Computed properties of TaAsO5 (P4/n)

The starting structure is a calculated one from the Open Quantum Materials Database.

Method
We optimised the atoms and lattice with plane-wave HSE06 in our DFT code, keeping the symmetry. We then ran TPSS (VASP) on the result. For comparison we relaxed it with r2SCAN (our DFT code) and the machine-learned potential SevenNet-l3i5+D3(BJ).

Computing times, on virtual CPUs of a shared AMD EPYC server
Method | k-points | One run
HSE06 (our DFT code) | 4×4×6 | 83 s on 2 CPUs
HSE06 (VASP) | 3×3×4 | not given
r2SCAN (our DFT code) | 4×4×6 | 36 s on 1 CPU
TPSS (VASP) | 4×4×6 | not given
r2SCAN+D3(BJ) (our DFT code) | 4×4×6 | 33 s on 1 CPU
OFR2 (VASP) | 4×4×6 | not given
SevenNet-l3i5+D3(BJ) | n/a | under 1 s on 1 CPU
One run is the wall time to compute the 14-atom cell from scratch, at fixed geometry with those k-points, plus any analysis of its bands, orbitals and charges, which differs between methods. Semilocal runs correct the energies, forces and stresses of HSE06 (VASP) for a coarse k-mesh, and a single run's time leaves them out.

Structure
The crystal is tetragonal (P4/n). Its primitive cell in fractional coordinates:
a, b, c = 6.663, 6.663, 3.976 Å; α, β, γ = 90°, 90°, 90°
O 0.5 0 0.7293
O 0 0.5 0.2707
O 0.2947 0.4653 0.7664
O 0.2053 0.0347 0.2336
O 0.0347 0.7947 0.7664
O 0.4653 0.7053 0.2336
O 0.7053 0.5347 0.7664
O 0.7947 0.9653 0.2336
O 0.9653 0.2053 0.7664
O 0.5347 0.2947 0.2336
As 0.5 0.5 0
As 0 0 0
Ta 0.5 0 0.2719
Ta 0 0.5 0.7281

Ta has 6 O at 1.82 to 2.16 Å; As has 4 O at 1.67 Å.

Properties
Property | Method and value
Band gap (eV) | HSE06 gives 5.64, r2SCAN gives 4.16, TPSS gives 3.98
Formation energy (eV/atom) | HSE06 gives −2.100, r2SCAN gives −2.212, SevenNet-l3i5+D3(BJ) gives −2.026
Volume per atom (Å³) | HSE06 gives 12.61, r2SCAN gives 12.39, SevenNet-l3i5+D3(BJ) gives 12.61
Bulk modulus (GPa) | SevenNet-l3i5+D3(BJ) gives 70
Harmonic-mean electron mass (m_e) | r2SCAN gives 0.658
Shear modulus (GPa) | SevenNet-l3i5+D3(BJ) gives 58
Debye temperature from elasticity (K) | SevenNet-l3i5+D3(BJ) gives 427

In HSE06 the gap is indirect; the conduction edge is mainly Ta d and As s.

Stability
At 0 K, PBEsol in our DFT code finds no imaginary vibration at the zone centre.